Relaxed structures: CaMgAsCl

In CaMgAsCl, every As atom was replaced by P, Sb or Bi. Each began in the structure of CaMgAsCl, and the atoms and the lattice relaxed within its symmetry.

CaMgAsCl (R-3m), relaxed in rev-vdW-DF2 (Quantum ESPRESSO):
{"group": "R-3m", "cell": {"a": 4.303, "c": 36.591}, "sites": [["As", "6c", 0, 0, 0.3822], ["Ca", "6c", 0, 0, 0.098], ["Cl", "6c", 0, 0, 0.2015], ["Mg", "6c", 0, 0, 0.3075]]}

CaMgAsCl (R-3m), relaxed in vdW-DF3-opt1 (Quantum ESPRESSO):
{"group": "R-3m", "cell": {"a": 4.29, "c": 35.781}, "sites": [["As", "6c", 0, 0, 0.383], ["Ca", "6c", 0, 0, 0.0993], ["Cl", "6c", 0, 0, 0.2002], ["Mg", "6c", 0, 0, 0.307]]}

CaMgAsCl (R-3m), relaxed in r2SCAN+D4 (VASP):
{"group": "R-3m", "cell": {"a": 4.296, "c": 36.799}, "sites": [["As", "6c", 0, 0, 0.3815], ["Ca", "6c", 0, 0, 0.0974], ["Cl", "6c", 0, 0, 0.2019], ["Mg", "6c", 0, 0, 0.3077]]}

CaMgAsCl (R-3m), relaxed in PBEsol+D3(BJ) (SIESTA) (doubtful: it relaxed to a cell whose proportions differ from the given one's by over 8%):
{"group": "R-3m", "cell": {"a": 4.329, "c": 33.801}, "sites": [["As", "6c", 0, 0, 0.3858], ["Ca", "6c", 0, 0, 0.1037], ["Cl", "6c", 0, 0, 0.1968], ["Mg", "6c", 0, 0, 0.3056]]}

CaMgPCl (R-3m), relaxed in rVV10 (our DFT code):
{"group": "R-3m", "cell": {"a": 4.228, "c": 36.77}, "sites": [["Ca", "6c", 0, 0, 0.0956], ["Cl", "6c", 0, 0, 0.2022], ["Mg", "6c", 0, 0, 0.3078], ["P", "6c", 0, 0, 0.3803]]}

CaMgPCl (R-3m), relaxed in r2SCAN+D3(BJ) (our DFT code):
{"group": "R-3m", "cell": {"a": 4.19, "c": 36.875}, "sites": [["Ca", "6c", 0, 0, 0.0945], ["Cl", "6c", 0, 0, 0.2034], ["Mg", "6c", 0, 0, 0.3082], ["P", "6c", 0, 0, 0.3797]]}

CaMgPCl (R-3m), relaxed in vdW-DF3-opt1 (Quantum ESPRESSO):
{"group": "R-3m", "cell": {"a": 4.193, "c": 36.423}, "sites": [["Ca", "6c", 0, 0, 0.0954], ["Cl", "6c", 0, 0, 0.2026], ["Mg", "6c", 0, 0, 0.3078], ["P", "6c", 0, 0, 0.3807]]}

CaMgSbCl (R-3m), relaxed in rVV10 (our DFT code):
{"group": "R-3m", "cell": {"a": 4.662, "c": 35.113}, "sites": [["Ca", "6c", 0, 0, 0.1104], ["Cl", "6c", 0, 0, 0.1948], ["Mg", "6c", 0, 0, 0.3053], ["Sb", "6c", 0, 0, 0.389]]}

CaMgSbCl (R-3m), relaxed in r2SCAN+D3(BJ) (our DFT code):
{"group": "R-3m", "cell": {"a": 4.609, "c": 34.845}, "sites": [["Ca", "6c", 0, 0, 0.1098], ["Cl", "6c", 0, 0, 0.1949], ["Mg", "6c", 0, 0, 0.3053], ["Sb", "6c", 0, 0, 0.3883]]}

CaMgSbCl (R-3m), relaxed in vdW-DF3-opt1 (Quantum ESPRESSO):
{"group": "R-3m", "cell": {"a": 4.6, "c": 34.591}, "sites": [["Ca", "6c", 0, 0, 0.1101], ["Cl", "6c", 0, 0, 0.1949], ["Mg", "6c", 0, 0, 0.3051], ["Sb", "6c", 0, 0, 0.3891]]}

CaMgBiCl (R-3m), relaxed in rev-vdW-DF2 (Quantum ESPRESSO):
{"group": "R-3m", "cell": {"a": 4.702, "c": 35.117}, "sites": [["Bi", "6c", 0, 0, 0.3904], ["Ca", "6c", 0, 0, 0.1116], ["Cl", "6c", 0, 0, 0.1945], ["Mg", "6c", 0, 0, 0.3055]]}

CaMgBiCl (R-3m), relaxed in r2SCAN+D4 (VASP):
{"group": "R-3m", "cell": {"a": 4.7, "c": 35.196}, "sites": [["Bi", "6c", 0, 0, 0.3899], ["Ca", "6c", 0, 0, 0.1113], ["Cl", "6c", 0, 0, 0.1944], ["Mg", "6c", 0, 0, 0.3056]]}

CaMgBiCl (R-3m), relaxed in PBEsol+D3(BJ) (SIESTA):
{"group": "R-3m", "cell": {"a": 4.645, "c": 34.34}, "sites": [["Bi", "6c", 0, 0, 0.3916], ["Ca", "6c", 0, 0, 0.1118], ["Cl", "6c", 0, 0, 0.1944], ["Mg", "6c", 0, 0, 0.3055]]}

CaMgSbCl (R-3m), held on the lattice of CaMgAsCl, relaxed in HSE06+D3 (VASP):
{"group": "R-3m", "cell": {"a": 4.282, "c": 37.457}, "sites": [["Ca", "6c", 0, 0, 0.1045], ["Cl", "6c", 0, 0, 0.1973], ["Mg", "6c", 0, 0, 0.309], ["Sb", "6c", 0, 0, 0.3861]]}

CaMgSbCl (R-3m), held on the lattice of CaMgAsCl, relaxed in rVV10 (our DFT code):
{"group": "R-3m", "cell": {"a": 4.355, "c": 36.123}, "sites": [["Ca", "6c", 0, 0, 0.1081], ["Cl", "6c", 0, 0, 0.1949], ["Mg", "6c", 0, 0, 0.3078], ["Sb", "6c", 0, 0, 0.3884]]}

CaMgSbCl (R-3m), held on the lattice of CaMgAsCl, relaxed in r2SCAN+D3(BJ) (our DFT code):
{"group": "R-3m", "cell": {"a": 4.292, "c": 36.409}, "sites": [["Ca", "6c", 0, 0, 0.1067], ["Cl", "6c", 0, 0, 0.1956], ["Mg", "6c", 0, 0, 0.3082], ["Sb", "6c", 0, 0, 0.3873]]}

CaMgSbCl (R-3m), held on the lattice of CaMgAsCl, relaxed in vdW-DF3-opt1 (Quantum ESPRESSO):
{"group": "R-3m", "cell": {"a": 4.29, "c": 35.778}, "sites": [["Ca", "6c", 0, 0, 0.1077], ["Cl", "6c", 0, 0, 0.195], ["Mg", "6c", 0, 0, 0.3078], ["Sb", "6c", 0, 0, 0.3885]]}
